Relaxed structures: Ag6AsPS8

A uniaxial stress strained Ag6AsPS8 along [100]. Positive strain is tensile. Indices refer to the conventional cell of the ordered crystal (Pm). The atoms and the rest of the lattice relaxed, so that the only stress is the imposed one.

Ag6AsPS8 (Pm), relaxed in PBEsol:
{"group": "Pm", "cell": {"a": 6.507, "b": 7.648, "c": 6.811, "beta": 90.02}, "sites": [["Ag", "1a", 0.9882, 0, 0.1462], ["Ag", "1b", 0.4857, 0.5, 0.8608], ["Ag", "2c", 0.4556, 0.2414, 0.3111], ["Ag", "2c", 0.9563, 0.2694, 0.6846], ["As", "1a", 0.4737, 0, 0.8163], ["P", "1b", 0.9779, 0.5, 0.1842], ["S", "1a", 0.1354, 0, 0.8089], ["S", "1a", 0.603, 0, 0.116], ["S", "1b", 0.1011, 0.5, 0.9042], ["S", "1b", 0.6614, 0.5, 0.1869], ["S", "2c", 0.0796, 0.2779, 0.3329], ["S", "2c", 0.5808, 0.2373, 0.6596]]}

Ag6AsPS8 (Pm), -0.8% uniaxial strain along [100], relaxed in HSE06:
{"group": "Pm", "cell": {"a": 6.574, "b": 7.853, "c": 6.958, "beta": 90.06}, "sites": [["Ag", "1a", 0.0142, 0, 0.146], ["Ag", "1b", 0.5123, 0.5, 0.8575], ["Ag", "2c", 0.039, 0.2686, 0.6857], ["Ag", "2c", 0.5416, 0.2433, 0.3114], ["As", "1a", 0.5265, 0, 0.8152], ["P", "1b", 0.0226, 0.5, 0.1857], ["S", "1a", 0.4061, 0, 0.107], ["S", "1a", 0.8574, 0, 0.8102], ["S", "1b", 0.3339, 0.5, 0.1853], ["S", "1b", 0.9042, 0.5, 0.9123], ["S", "2c", 0.4214, 0.2284, 0.6643], ["S", "2c", 0.9238, 0.285, 0.329]]}

Ag6AsPS8 (Pm), -0.8% uniaxial strain along [100], relaxed in PBEsol:
{"group": "Pm", "cell": {"a": 6.456, "b": 7.655, "c": 6.842, "beta": 90.05}, "sites": [["Ag", "1a", 0.9945, 0, 0.1492], ["Ag", "1b", 0.4909, 0.5, 0.8578], ["Ag", "2c", 0.456, 0.2382, 0.3094], ["Ag", "2c", 0.9569, 0.272, 0.6862], ["As", "1a", 0.4727, 0, 0.8151], ["P", "1b", 0.9767, 0.5, 0.1855], ["S", "1a", 0.1319, 0, 0.8095], ["S", "1a", 0.6053, 0, 0.1126], ["S", "1b", 0.1025, 0.5, 0.9075], ["S", "1b", 0.6577, 0.5, 0.1868], ["S", "2c", 0.0778, 0.2785, 0.335], ["S", "2c", 0.5788, 0.2367, 0.6575]]}

Ag6AsPS8 (Pm), -0.8% uniaxial strain along [100], relaxed in r2SCAN:
{"group": "Pm", "cell": {"a": 6.53, "b": 7.728, "c": 6.966, "beta": 90.03}, "sites": [["Ag", "1a", 0.9939, 0, 0.154], ["Ag", "1b", 0.4964, 0.5, 0.8537], ["Ag", "2c", 0.0471, 0.2797, 0.6956], ["Ag", "2c", 0.549, 0.2304, 0.3005], ["As", "1a", 0.5292, 0, 0.8084], ["P", "1b", 0.0248, 0.5, 0.1916], ["S", "1a", 0.3916, 0, 0.0955], ["S", "1a", 0.8636, 0, 0.8093], ["S", "1b", 0.3385, 0.5, 0.1878], ["S", "1b", 0.8935, 0.5, 0.9225], ["S", "2c", 0.4257, 0.2316, 0.6523], ["S", "2c", 0.927, 0.2825, 0.3402]]}

Ag6AsPS8 (Pm), -1.6% uniaxial strain along [100], relaxed in HSE06:
{"group": "Pm", "cell": {"a": 6.521, "b": 7.866, "c": 6.984, "beta": 90.05}, "sites": [["Ag", "1a", 0.0107, 0, 0.1481], ["Ag", "1b", 0.5084, 0.5, 0.8551], ["Ag", "2c", 0.0378, 0.2703, 0.6868], ["Ag", "2c", 0.5405, 0.2416, 0.3105], ["As", "1a", 0.5273, 0, 0.8144], ["P", "1b", 0.0233, 0.5, 0.1865], ["S", "1a", 0.4056, 0, 0.1048], ["S", "1a", 0.8606, 0, 0.8108], ["S", "1b", 0.3371, 0.5, 0.1848], ["S", "1b", 0.9034, 0.5, 0.9146], ["S", "2c", 0.4227, 0.2279, 0.6631], ["S", "2c", 0.9251, 0.2854, 0.3301]]}

Ag6AsPS8 (Pm), -1.6% uniaxial strain along [100], relaxed in PBEsol:
{"group": "Pm", "cell": {"a": 6.403, "b": 7.642, "c": 6.88, "beta": 90.1}, "sites": [["Ag", "1a", 0.0085, 0, 0.155], ["Ag", "1b", 0.5005, 0.5, 0.8542], ["Ag", "2c", 0.4543, 0.2308, 0.3043], ["Ag", "2c", 0.9549, 0.277, 0.6904], ["As", "1a", 0.4709, 0, 0.812], ["P", "1b", 0.9745, 0.5, 0.188], ["S", "1a", 0.1273, 0, 0.8104], ["S", "1a", 0.6124, 0, 0.1049], ["S", "1b", 0.1061, 0.5, 0.9138], ["S", "1b", 0.653, 0.5, 0.1875], ["S", "2c", 0.075, 0.2793, 0.3398], ["S", "2c", 0.5748, 0.2362, 0.6526]]}

Ag6AsPS8 (Pm), -1.6% uniaxial strain along [100], relaxed in r2SCAN:
{"group": "Pm", "cell": {"a": 6.477, "b": 7.715, "c": 7.004, "beta": 90.0}, "sites": [["Ag", "1a", 0.0207, 0, 0.1601], ["Ag", "1b", 0.5159, 0.5, 0.8489], ["Ag", "2c", 0.4485, 0.2226, 0.2951], ["Ag", "2c", 0.9506, 0.2853, 0.7007], ["As", "1a", 0.4687, 0, 0.805], ["P", "1b", 0.973, 0.5, 0.1945], ["S", "1a", 0.1317, 0, 0.811], ["S", "1a", 0.6149, 0, 0.0876], ["S", "1b", 0.1107, 0.5, 0.9293], ["S", "1b", 0.6568, 0.5, 0.1877], ["S", "2c", 0.0699, 0.2831, 0.3451], ["S", "2c", 0.5705, 0.2311, 0.6471]]}

Ag6AsPS8 (Pm), -2.4% uniaxial strain along [100], relaxed in HSE06:
{"group": "Pm", "cell": {"a": 6.468, "b": 7.876, "c": 7.01, "beta": 90.04}, "sites": [["Ag", "1a", 0.0064, 0, 0.1506], ["Ag", "1b", 0.5035, 0.5, 0.8522], ["Ag", "2c", 0.0369, 0.2724, 0.6882], ["Ag", "2c", 0.5398, 0.2397, 0.3091], ["As", "1a", 0.5281, 0, 0.8133], ["P", "1b", 0.0242, 0.5, 0.1876], ["S", "1a", 0.4045, 0, 0.1024], ["S", "1a", 0.8638, 0, 0.8115], ["S", "1b", 0.3405, 0.5, 0.1842], ["S", "1b", 0.9021, 0.5, 0.9172], ["S", "2c", 0.4243, 0.2274, 0.6614], ["S", "2c", 0.9268, 0.2858, 0.3317]]}

Ag6AsPS8 (Pm), -2.4% uniaxial strain along [100], relaxed in PBEsol:
{"group": "Pm", "cell": {"a": 6.351, "b": 7.598, "c": 6.927, "beta": 90.07}, "sites": [["Ag", "1a", 0.0331, 0, 0.1636], ["Ag", "1b", 0.5229, 0.5, 0.8475], ["Ag", "2c", 0.448, 0.2175, 0.2949], ["Ag", "2c", 0.949, 0.287, 0.6996], ["As", "1a", 0.467, 0, 0.8066], ["P", "1b", 0.9709, 0.5, 0.1927], ["S", "1a", 0.1205, 0, 0.8123], ["S", "1a", 0.6246, 0, 0.0913], ["S", "1b", 0.115, 0.5, 0.9251], ["S", "1b", 0.6465, 0.5, 0.1882], ["S", "2c", 0.0697, 0.2802, 0.3486], ["S", "2c", 0.5687, 0.2352, 0.6433]]}

Ag6AsPS8 (Pm), -2.4% uniaxial strain along [100], relaxed in r2SCAN:
{"group": "Pm", "cell": {"a": 6.424, "b": 7.71, "c": 7.034, "beta": 90.01}, "sites": [["Ag", "1a", 0.9703, 0, 0.1642], ["Ag", "1b", 0.4712, 0.5, 0.8437], ["Ag", "2c", 0.0503, 0.2899, 0.7047], ["Ag", "2c", 0.5533, 0.2181, 0.2916], ["As", "1a", 0.5332, 0, 0.8028], ["P", "1b", 0.0288, 0.5, 0.1968], ["S", "1a", 0.3818, 0, 0.0823], ["S", "1a", 0.8727, 0, 0.8127], ["S", "1b", 0.3476, 0.5, 0.1863], ["S", "1b", 0.8852, 0.5, 0.9348], ["S", "2c", 0.4323, 0.2303, 0.6433], ["S", "2c", 0.9332, 0.2835, 0.3487]]}

Ag6AsPS8 (Pm), -2.4% uniaxial strain along [100], other dimensions held, relaxed in HSE06:
{"group": "Pm", "cell": {"a": 6.468, "b": 7.838, "c": 6.936, "beta": 90.09}, "sites": [["Ag", "1a", 0.0049, 0, 0.1524], ["Ag", "1b", 0.5034, 0.5, 0.852], ["Ag", "2c", 0.0393, 0.2726, 0.6905], ["Ag", "2c", 0.5423, 0.2392, 0.3065], ["As", "1a", 0.5279, 0, 0.8124], ["P", "1b", 0.024, 0.5, 0.1882], ["S", "1a", 0.4019, 0, 0.1028], ["S", "1a", 0.8631, 0, 0.8106], ["S", "1b", 0.3396, 0.5, 0.1855], ["S", "1b", 0.9001, 0.5, 0.9162], ["S", "2c", 0.424, 0.2281, 0.6596], ["S", "2c", 0.9264, 0.2852, 0.3333]]}

Ag6AsPS8 (Pm), -2.4% uniaxial strain along [100], other dimensions held, relaxed in PBEsol:
{"group": "Pm", "cell": {"a": 6.351, "b": 7.649, "c": 6.81, "beta": 90.02}, "sites": [["Ag", "1a", 0.0317, 0, 0.1661], ["Ag", "1b", 0.5156, 0.5, 0.8486], ["Ag", "2c", 0.4478, 0.2209, 0.2921], ["Ag", "2c", 0.9478, 0.2816, 0.7009], ["As", "1a", 0.4686, 0, 0.8071], ["P", "1b", 0.9719, 0.5, 0.1916], ["S", "1a", 0.1225, 0, 0.8102], ["S", "1a", 0.6259, 0, 0.0958], ["S", "1b", 0.1127, 0.5, 0.9188], ["S", "1b", 0.6482, 0.5, 0.1917], ["S", "2c", 0.0719, 0.2812, 0.3474], ["S", "2c", 0.5695, 0.2353, 0.6446]]}

Ag6AsPS8 (Pm), -2.4% uniaxial strain along [100], other dimensions held, relaxed in r2SCAN:
{"group": "Pm", "cell": {"a": 6.424, "b": 7.733, "c": 6.93, "beta": 90.06}, "sites": [["Ag", "1a", 0.9692, 0, 0.1673], ["Ag", "1b", 0.474, 0.5, 0.8428], ["Ag", "2c", 0.0526, 0.2872, 0.7076], ["Ag", "2c", 0.5552, 0.2194, 0.2878], ["As", "1a", 0.5323, 0, 0.8023], ["P", "1b", 0.0282, 0.5, 0.1969], ["S", "1a", 0.3794, 0, 0.0846], ["S", "1a", 0.8715, 0, 0.8112], ["S", "1b", 0.3466, 0.5, 0.1889], ["S", "1b", 0.8849, 0.5, 0.9314], ["S", "2c", 0.4315, 0.2301, 0.6424], ["S", "2c", 0.932, 0.2842, 0.3495]]}
